Trigonal Nb8RuIr3Co12 from first principles

This crystal was built from Nb2IrCo3 (R-3m) by replacing 25% of the Ir by Ru in an ordered pattern.

We optimised the atoms and lattice with plane-wave r2SCAN in VASP, keeping the symmetry. For comparison we relaxed it with PBEsol (VASP) and the machine-learned potential SevenNet-l3i5.

Computing times, on virtual CPUs of a shared Intel Xeon server
Method | k-points | One run
r2SCAN (VASP) | 5×5×5 | 6 min on 16 CPUs
PBEsol (VASP) | 5×5×5 | 2 min on 12 CPUs
SevenNet-l3i5 | n/a | 2 s on 1 CPU
One run is the wall time to compute the 24-atom cell from scratch, at fixed geometry with those k-points, plus any analysis of its bands, orbitals and charges, which differs between methods.

A machine-learned potential finds that this structure, once disturbed, distorts and gains at least 12 meV per atom. The properties listed below are for a state with no moment on Co. The density of states is a broadened average over interpolated bands, and can be 20% or more from the value at the Fermi level itself. The k-mesh alone can make changes of about 3% in the density of states, so its trend here is hardly resolved.

The crystal is trigonal, R-3m (No. 166, hexagonal axes), with a = 9.522 Å, c = 12.166 Å. Its sites are Co 18h (0.0833, 0.1667, 0.1653), 18g (0, 0.2500, 1/2); Nb 6c (0, 0, 0.3812), 18h (0.3337, 0.1668, 0.0472); Ru 3a (0, 0, 0); Ir 9e (0, 1/2, 0).

At 0 K, SevenNet-l3i5 finds it unstable, with imaginary vibration at the zone centre (down to 32i cm⁻¹).

Property | r2SCAN | PBEsol | SevenNet-l3i5
Formation energy (eV/atom) | −0.106 | −0.242 | −0.238
Volume per atom (Å³) | 13.27 | 13.05 | 13.65
Bulk modulus (GPa) | n/a | n/a | 247
Density of states within 0.4 eV of E_F (states/eV per atom) | 1.40 | 1.46 | n/a

It has no band gap in r2SCAN, and the states at the Fermi level are mainly Co d and Nb d.